Relaxed structures: Zr2Ta4C5Si

One point defect at a time was put into Zr2Ta4C5Si: C vacancy (site 4 of 5); N interstitial. The perfect cell has 24 atoms. Its lattice was held, and the atoms relaxed.

Zr2Ta4C5Si (Pm), relaxed in r2SCAN+SOC:
{"group": "Pm", "cell": {"a": 5.616, "b": 3.21, "c": 8.641, "beta": 96.29}, "sites": [["C", "1a", 0.3794, 0, 0.826], ["C", "1a", 0.6205, 0, 0.2128], ["C", "1a", 0.9852, 0, 0.4992], ["C", "1b", 0.4872, 0.5, 0.5056], ["C", "1b", 0.8604, 0.5, 0.8103], ["Si", "1b", 0.0773, 0.5, 0.1569], ["Ta", "1a", 0.0647, 0, 0.9279], ["Ta", "1a", 0.311, 0, 0.3613], ["Ta", "1a", 0.6746, 0, 0.6674], ["Ta", "1b", 0.7775, 0.5, 0.3673], ["Zr", "1b", 0.1822, 0.5, 0.6522], ["Zr", "1b", 0.5799, 0.5, 0.0131]]}

A neutral C vacancy (site 4 of 5) in Zr2Ta4C5Si (Pm), 24-atom cell, relaxed in r2SCAN:
23
Lattice="0 -6.4225 0 5.6097 3.2112 -0.3206 -0.4559 3.2112 8.631" pbc="T T T"
Ta 5.188 -3.206 0.3
Ta 5.188 -0.005 0.3
C 3.389 -3.205 1.296
C 3.389 -0.007 1.296
C 0.664 -4.817 1.606
C 0.641 -1.606 1.646
Ta 1.63 -3.164 2.72
Ta 1.63 -0.047 2.72
Zr 4.352 1.606 2.746
Zr 4.432 -1.606 2.761
C 2.652 -1.606 4.111
C -0.149 -3.203 4.319
C -0.149 -0.009 4.319
Ta 0.95 -1.606 5.366
Ta 3.625 -0.07 5.37
Ta 1.049 1.606 5.372
Ta 3.625 3.281 5.37
C 1.79 0.015 6.663
C 1.79 3.196 6.663
Si 4.87 4.817 6.923
Si 4.803 1.606 6.983
Zr 1.904 -1.606 8.376
Zr 1.926 1.606 8.404

A neutral C vacancy (site 4 of 5) in Zr2Ta4C5Si (Pm), 24-atom cell, relaxed in PBEsol:
23
Lattice="0 -6.3765 0 5.5583 3.1882 -0.3236 -0.458 3.1882 8.6013" pbc="T T T"
Ta 5.14 -3.184 0.291
Ta 5.14 -0.005 0.291
C 3.348 -3.182 1.297
C 3.348 -0.006 1.297
C 0.662 -4.782 1.594
C 0.633 -1.594 1.633
Ta 1.611 -3.141 2.723
Zr 4.388 -1.594 2.735
Ta 1.611 -0.047 2.723
Zr 4.317 1.594 2.722
C 2.626 -1.594 4.085
C -0.149 -3.181 4.297
C -0.149 -0.007 4.297
Ta 3.596 -0.067 5.326
Ta 1.039 1.594 5.349
Ta 3.596 3.255 5.326
Ta 0.942 -1.594 5.351
C 1.748 0.012 6.662
C 1.748 3.176 6.662
Si 4.758 1.594 6.948
Si 4.832 4.782 6.892
Zr 1.889 -1.594 8.362
Zr 1.898 1.594 8.392

A neutral N interstitial in Zr2Ta4C5Si (Pm), 24-atom cell, relaxed in r2SCAN:
25
Lattice="0 -6.4225 0 5.6097 3.2112 -0.3206 -0.4559 3.2112 8.631" pbc="T T T"
Ta 5.238 -0.025 0.362
Ta 5.256 3.186 0.387
C 3.427 -0.025 1.346
C 3.442 -3.236 1.362
C 0.735 -4.846 1.643
C 0.735 -1.626 1.643
Ta 1.707 -3.236 2.797
Zr 4.481 -1.635 2.759
Ta 1.721 -0.025 2.794
Zr 4.481 1.586 2.759
C 2.694 -1.628 4.099
C 2.694 1.578 4.099
C -0.093 -3.236 4.336
C -0.103 -0.025 4.325
Ta 3.639 -0.025 5.195
Ta 3.628 3.186 5.275
Ta 1.032 -1.605 5.426
Ta 1.032 1.555 5.426
C 1.701 -0.025 6.718
C 1.744 3.186 6.764
Si 4.901 1.66 6.984
Si 4.901 4.713 6.984
N 4.266 -0.025 7.11
Zr 1.906 -1.629 8.477
Zr 1.906 1.58 8.477

A neutral N interstitial in Zr2Ta4C5Si (Pm), 24-atom cell, relaxed in PBEsol:
25
Lattice="0 -6.3765 0 5.5583 3.1882 -0.3236 -0.458 3.1882 8.6013" pbc="T T T"
Zr 2.347 -4.806 -0.128
Zr 2.347 -1.62 -0.128
Ta 5.194 -0.025 0.354
Ta 5.219 3.164 0.373
C 3.395 -0.025 1.345
C 3.403 -3.213 1.354
C 0.736 -4.808 1.628
C 0.736 -1.618 1.628
Zr 4.445 -1.626 2.729
Zr 4.445 1.577 2.729
Ta 1.694 -3.213 2.794
Ta 1.707 -0.025 2.799
C 2.674 -1.62 4.072
C 2.674 1.571 4.072
C -0.08 -3.213 4.304
C -0.094 -0.025 4.306
Ta 3.629 -0.025 5.149
Ta 3.607 3.164 5.225
Ta 1.025 -1.6 5.405
Ta 1.025 1.551 5.405
C 1.614 -0.025 6.746
C 1.707 3.164 6.767
Si 4.855 1.641 6.95
Si 4.855 4.686 6.95
N 4.132 -0.025 7.095

A neutral N interstitial in Zr2Ta4C5Si (Pm), 24-atom cell, relaxed in r2SCAN+SOC:
25
Lattice="0 -6.4194 0 5.6073 3.2097 -0.3202 -0.4551 3.2097 8.6294" pbc="T T T"
Ta 5.236 -0.025 0.364
Ta 5.255 3.185 0.387
C 3.425 -0.025 1.347
C 3.44 -3.234 1.361
C 0.735 -4.844 1.642
C 0.735 -1.625 1.642
Ta 1.707 -3.234 2.797
Zr 4.48 -1.635 2.758
Ta 1.72 -0.025 2.795
Zr 4.48 1.585 2.758
C 2.693 -1.627 4.099
C 2.693 1.577 4.099
C -0.092 -3.234 4.335
C -0.102 -0.025 4.324
Ta 3.638 -0.025 5.194
Ta 3.626 3.185 5.274
Ta 1.032 -1.605 5.425
Ta 1.032 1.555 5.425
C 1.7 -0.025 6.717
C 1.746 3.185 6.762
Si 4.899 1.661 6.984
Si 4.899 4.709 6.984
N 4.264 -0.025 7.109
Zr 1.905 -1.629 8.477
Zr 1.905 1.579 8.477
